Crystal record: HgTaNi2 (P4/mmm)

HgTaNi2 was derived from MgTaNi2 (P4/mmm) by replacing Mg by Hg.

r2SCAN: meta-GGA DFT (our DFT code), gave the structure
HSE06: hybrid DFT (our DFT code), relaxed for itself
PBEsol: plane-wave DFT (our DFT code), relaxed for itself

Computing times, on virtual CPUs of a shared AMD EPYC server
Method | k-points | One run
r2SCAN (our DFT code) | 13×13×7 | 48 s on 1 CPU
r2SCAN (VASP) | 13×13×7 | not given
PBEsol (our DFT code) | 13×13×7 | 23 s on 1 CPU
MS2 (VASP) | 13×13×7 | not given
mBEEF (VASP) | 13×13×7 | not given
HSE06 (our DFT code) | 11×11×6 | 54 s on 4 CPUs
HSEsol (our DFT code) | 11×11×6 | 54 s on 4 CPUs
RPA@r2SCAN (VASP) | n/a | not given
One run is the wall time to compute the 4-atom cell from scratch, at fixed geometry with those k-points, plus any analysis of its bands, orbitals and charges, which differs between methods. The RPA's time for a cell covers about twenty starts of its program, on the primitive cell and several k-meshes, which count as one run.

The properties listed below are for a state with no moment on Ni. HSE06 tends to make a metal's bands too wide and its moments too large, so a GGA is often nearer to measurement. The density of states is a broadened average over interpolated bands, and can be 20% or more from the value at the Fermi level itself.

data_HgTaNi2
_symmetry_space_group_name_H-M 'P4/mmm'
_symmetry_Int_Tables_number 123
_cell_length_a 3.134
_cell_length_b 3.134
_cell_length_c 6.067
_cell_angle_alpha 90
_cell_angle_beta 90
_cell_angle_gamma 90
loop_
_atom_site_label
_atom_site_fract_x
_atom_site_fract_y
_atom_site_fract_z
Hg1 0 0 0
Ni1 0.5 0.5 0.2881
Ta1 0 0 0.5

Formation energy (eV/atom): r2SCAN gives −0.055, HSE06 gives −0.091, PBEsol gives −0.114
Volume per atom (Å³): r2SCAN gives 14.90, HSE06 gives 14.88, PBEsol gives 14.64
Bulk modulus (GPa): PBEsol gives 165
Density of states at E_F (states/eV per atom): r2SCAN gives 0.40, HSE06 gives 0.26, PBEsol gives 0.47
Shear modulus (GPa): PBEsol gives 58
Debye temperature from elasticity (K): PBEsol gives 277

It has no band gap in r2SCAN, and the states at the Fermi level are mainly Ni d and Ta d. It has none in HSE06 or HSEsol either. The machine-learned potential SevenNet-l3i5 disagrees on the shear modulus, giving 30 GPa.

At 0 K, PBEsol finds no imaginary vibration at the zone centre, though the machine-learned potential SevenNet-l3i5 finds it unstable, with imaginary vibration in a supercell of 16 atoms (down to 43i cm⁻¹). The RPA's numerical error is about 5 meV per atom in a crystal with a clear gap and 15 in one without, or at times three times that, so it doesn't resolve smaller differences. Its formation energies count from magnetic elements whose own energies can be 0.1 to 0.2 eV per atom off. In RPA@r2SCAN (VASP), at the r2SCAN geometry, this crystal's formation energy from the elements is −0.082 eV/atom.